Relaxed structures: In3Ga5Sb8

In In3Ga5Sb8, one In atom in 6 (site 2 of 2) was replaced by Zn or Cd. All runs used one cell of 32 atoms, in which the atoms and the lattice relaxed.

In3Ga5Sb8 (P-4m2), relaxed in r2SCAN:
{"group": "P-4m2", "cell": {"a": 8.884, "c": 6.304}, "sites": [["Ga", "1c", 0.5, 0.5, 0.5], ["Ga", "4h", 0.2539, 0.2539, 0], ["In", "1d", 0, 0, 0.5], ["In", "2g", 0, 0.5, 0.4999], ["Sb", "4j", 0, 0.2517, 0.2283], ["Sb", "4k", 0.2599, 0.5, 0.7542]]}

In3Ga5Sb8 (P-4m2), relaxed in PBEsol:
{"group": "P-4m2", "cell": {"a": 8.85, "c": 6.293}, "sites": [["Ga", "1c", 0.5, 0.5, 0.5], ["Ga", "4h", 0.2539, 0.2539, 0], ["In", "1d", 0, 0, 0.5], ["In", "2g", 0, 0.5, 0.5003], ["Sb", "4j", 0, 0.2516, 0.2283], ["Sb", "4k", 0.2599, 0.5, 0.7544]]}

In3Ga5Sb8 (P-4m2), relaxed in r2SCAN+D3(BJ):
{"group": "P-4m2", "cell": {"a": 8.836, "c": 6.271}, "sites": [["Ga", "1c", 0.5, 0.5, 0.5], ["Ga", "4h", 0.2539, 0.2539, 0], ["In", "1d", 0, 0, 0.5], ["In", "2g", 0, 0.5, 0.5002], ["Sb", "4j", 0, 0.2517, 0.2281], ["Sb", "4k", 0.26, 0.5, 0.7543]]}

Zn substituting for In (site 2 of 2) in In3Ga5Sb8 (P-4m2), 1 in 6, relaxed in r2SCAN:
{"group": "Fmm2", "cell": {"a": 17.611, "b": 17.665, "c": 12.572}, "sites": [["Ga", "8c", 0, 0.2474, 0.4985], ["Ga", "16e", 0.1208, 0.1268, 0.2524], ["Ga", "16e", 0.1227, 0.1248, 0.7474], ["In", "4a", 0, 0, 0.9987], ["In", "8b", 0.25, 0.25, 0.5], ["In", "8d", 0.2474, 0, 0.5016], ["Sb", "8c", 0, 0.1228, 0.3805], ["Sb", "8c", 0, 0.131, 0.8728], ["Sb", "8d", 0.1161, 0, 0.629], ["Sb", "8d", 0.1246, 0, 0.1368], ["Sb", "16e", 0.1195, 0.2499, 0.1279], ["Sb", "16e", 0.2499, 0.1252, 0.8636], ["Zn", "4a", 0, 0, 0.4979]]}

Zn substituting for In (site 2 of 2) in In3Ga5Sb8 (P-4m2), 1 in 6, relaxed in PBEsol:
{"group": "Fmm2", "cell": {"a": 17.521, "b": 17.584, "c": 12.512}, "sites": [["Ga", "8c", 0, 0.2474, 0.4984], ["Ga", "16e", 0.1207, 0.1269, 0.2524], ["Ga", "16e", 0.1227, 0.1247, 0.7473], ["In", "4a", 0, 0, 0.9985], ["In", "8b", 0.25, 0.25, 0.4999], ["In", "8d", 0.2474, 0, 0.502], ["Sb", "8c", 0, 0.1225, 0.3808], ["Sb", "8c", 0, 0.131, 0.8727], ["Sb", "8d", 0.1156, 0, 0.6286], ["Sb", "8d", 0.1246, 0, 0.1369], ["Sb", "16e", 0.1196, 0.2499, 0.1279], ["Sb", "16e", 0.2499, 0.125, 0.8637], ["Zn", "4a", 0, 0, 0.4974]]}

Zn substituting for In (site 2 of 2) in In3Ga5Sb8 (P-4m2), 1 in 6, relaxed in r2SCAN+D3(BJ):
{"group": "Fmm2", "cell": {"a": 17.513, "b": 17.57, "c": 12.506}, "sites": [["Ga", "8c", 0, 0.2475, 0.4985], ["Ga", "16e", 0.1207, 0.1269, 0.2524], ["Ga", "16e", 0.1227, 0.1248, 0.7473], ["In", "4a", 0, 0, 0.9985], ["In", "8b", 0.25, 0.25, 0], ["In", "8d", 0.2474, 0, 0.5018], ["Sb", "8c", 0, 0.1227, 0.3806], ["Sb", "8c", 0, 0.1311, 0.8727], ["Sb", "8d", 0.1159, 0, 0.629], ["Sb", "8d", 0.1246, 0, 0.137], ["Sb", "16e", 0.1195, 0.2499, 0.1279], ["Sb", "16e", 0.2499, 0.1251, 0.8635], ["Zn", "4a", 0, 0, 0.4977]]}

Cd substituting for In (site 2 of 2) in In3Ga5Sb8 (P-4m2), 1 in 6, relaxed in r2SCAN:
{"group": "Fmm2", "cell": {"a": 17.674, "b": 17.753, "c": 12.633}, "sites": [["Cd", "4a", 0, 0, 0.4968], ["Ga", "8c", 0, 0.2493, 0.4984], ["Ga", "16e", 0.1217, 0.1279, 0.2501], ["Ga", "16e", 0.1237, 0.1257, 0.7497], ["In", "4a", 0, 0, 0.999], ["In", "8b", 0.25, 0.25, 0.4999], ["In", "8d", 0.2486, 0, 0.5015], ["Sb", "8c", 0, 0.1288, 0.3742], ["Sb", "8c", 0, 0.13, 0.8729], ["Sb", "8d", 0.1215, 0, 0.6356], ["Sb", "8d", 0.124, 0, 0.137], ["Sb", "16e", 0.1199, 0.2492, 0.6268], ["Sb", "16e", 0.2493, 0.1256, 0.3647]]}

Cd substituting for In (site 2 of 2) in In3Ga5Sb8 (P-4m2), 1 in 6, relaxed in PBEsol:
{"group": "Fmm2", "cell": {"a": 17.621, "b": 17.715, "c": 12.573}, "sites": [["Cd", "4a", 0, 0, 0.4968], ["Ga", "8c", 0, 0.2493, 0.4983], ["Ga", "16e", 0.1219, 0.1277, 0.25], ["Ga", "16e", 0.1236, 0.1258, 0.7495], ["In", "4a", 0, 0, 0.9988], ["In", "8b", 0.25, 0.25, 0.5], ["In", "8d", 0.2487, 0, 0.5015], ["Sb", "8c", 0, 0.1285, 0.3747], ["Sb", "8c", 0, 0.1299, 0.8728], ["Sb", "8d", 0.1213, 0, 0.6352], ["Sb", "8d", 0.124, 0, 0.137], ["Sb", "16e", 0.1199, 0.2493, 0.627], ["Sb", "16e", 0.2493, 0.1254, 0.3648]]}

Cd substituting for In (site 2 of 2) in In3Ga5Sb8 (P-4m2), 1 in 6, relaxed in r2SCAN+D3(BJ):
{"group": "Fmm2", "cell": {"a": 17.571, "b": 17.654, "c": 12.572}, "sites": [["Cd", "4a", 0, 0, 0.4965], ["Ga", "8c", 0, 0.2492, 0.4984], ["Ga", "16e", 0.1217, 0.1279, 0.25], ["Ga", "16e", 0.1237, 0.1257, 0.7497], ["In", "4a", 0, 0, 0.9988], ["In", "8b", 0.25, 0.25, 0.5], ["In", "8d", 0.2485, 0, 0.5015], ["Sb", "8c", 0, 0.1289, 0.3742], ["Sb", "8c", 0, 0.13, 0.8729], ["Sb", "8d", 0.1214, 0, 0.6357], ["Sb", "8d", 0.124, 0, 0.1371], ["Sb", "16e", 0.1199, 0.2492, 0.6269], ["Sb", "16e", 0.2492, 0.1256, 0.3646]]}
